La4TiCr2O12 (R-3)

The starting structure is that of La4Ti3O12 (R-3), with the Ti on one of its sites replaced by Cr.

VASP relaxed the atoms and the lattice in PBE+U, with PBE PAW potentials (O, Ti_pv, Cr_pv, La), a 520 eV cutoff, Gaussian smearing of 0.05 eV, U = 3.7 eV on Cr d and 5×5×5 k-points along the computed cell's own vectors. r2SCAN was run once at that geometry, with no U, from the same starting spins. Its potential for Cr has the 3p shell in the core. The spins are collinear and spin–orbit coupling is left out, so no moment has an orbital part. An atom's moment is the part within a sphere round it, so the atoms' moments needn't add up to the cell's. In a test, such moments on V to Ni lay typically 0.2 to 0.4 μB from measured ordered moments. In a test, a search of spin orders like the one below ended with antiparallel spins for three in four known antiferromagnets, and with parallel ones for seven in eight ferromagnets.

Computing times, on virtual CPUs of a shared server
Method | k-points | Work | Runs | Total CPU time
PBE+U (VASP) | 5×5×5 | 1 cell of 19 atoms, relaxed | 5 | 2.2 h
r2SCAN (VASP) | 5×5×5 | 1 cell of 19 atoms, fixed geometry | 1 | 80 min
A total includes any relaxation, mostly from another method's geometry, and further runs for band edges, spin states, other properties or references, whose cells and meshes can differ.

The PBE+U formation energy is against the pure elements, each relaxed by the same method but with no U on Cr. It includes the fitted corrections of Wang et al. (2021) that the Materials Project uses: −0.687 eV for each O and −1.999 eV for each Cr. In a test on known compounds, such values lay typically 0.05 eV per atom from measured enthalpies, and over 0.18 in one case of ten. It doesn't show whether the crystal is stable against other compounds.

Property | Method and value
Net spin moment of the 19-atom cell | PBE+U gives 0.00 μB, r2SCAN gives 0.00 μB
Formation energy | PBE+U gives −3.278 eV/atom
Volume | PBE+U gives 12.30 Å³ per atom

In PBE+U the state given has antiparallel spins that cancel, and a gap at the computed k-points. Its spins started with sizes of 4 μB on Cr. The crystal was first relaxed from a start with parallel spins, and one other pattern of signs was then tried at that geometry. That lay 2 meV per atom of Cr below the first state, so it was relaxed in its turn and is the one given. The first had parallel spins, with a net moment of 4.00 μB for this cell. So small a difference leaves the true order open. The relaxation kept the symmetry of the atoms and their starting spins. Any distortions of under 0.02 Å were then averaged out.

The crystal is trigonal (R-3). Its 19-atom cell in POSCAR format:
La4TiCr2O12
1.0
2.7714 4.8001 0
-2.7714 4.8001 0
0 -3.2001 8.7835
O Ti Cr La
12 1 2 4
Direct
0.3115 0.8818 0.6345
0.4412 0.3115 0.6345
0.8818 0.4412 0.6345
0.6885 0.1182 0.3655
0.5588 0.6885 0.3655
0.1182 0.5588 0.3655
0.1519 0.7063 0.1243
0.2937 0.7339 0.8757
0.7339 0.8481 0.8757
0.8481 0.2937 0.8757
0.7063 0.2661 0.1243
0.2661 0.1519 0.1243
0 0 0
0.578 0.578 0.7339
0.422 0.422 0.2661
0.8657 0.8657 0.5971
0.1343 0.1343 0.4029
0.7141 0.7141 0.1422
0.2859 0.2859 0.8578

Spin moments in μB, in the same order of atoms:
PBE+U: −0.02 −0.02 −0.02 0.02 0.02 0.02 0.01 −0.01 −0.01 −0.01 0.01 0.01 0.00 2.05 −2.05 0.01 −0.01 0.00 0.00
r2SCAN: −0.01 −0.01 −0.01 0.01 0.01 0.01 0.00 0.00 0.00 0.00 0.00 0.00 0.00 1.97 −1.97 0.01 −0.01 0.00 0.00